Relaxed structures: Pb5SeTe4

In Pb5SeTe4, every Pb atom was replaced by Cd or Sn. Each began in the structure of Pb5SeTe4, and the atoms and the lattice relaxed within its symmetry.

Sn5SeTe4 (I4/mmm), held on the lattice of Pb5SeTe4, relaxed in PBEsol:
{"group": "I4/mmm", "cell": {"a": 4.514, "c": 31.855}, "sites": [["Se", "2b", 0, 0, 0.5], ["Sn", "2a", 0, 0, 0], ["Sn", "4e", 0, 0, 0.201], ["Sn", "4e", 0, 0, 0.4049], ["Te", "4e", 0, 0, 0.0995], ["Te", "4e", 0, 0, 0.3012]]}
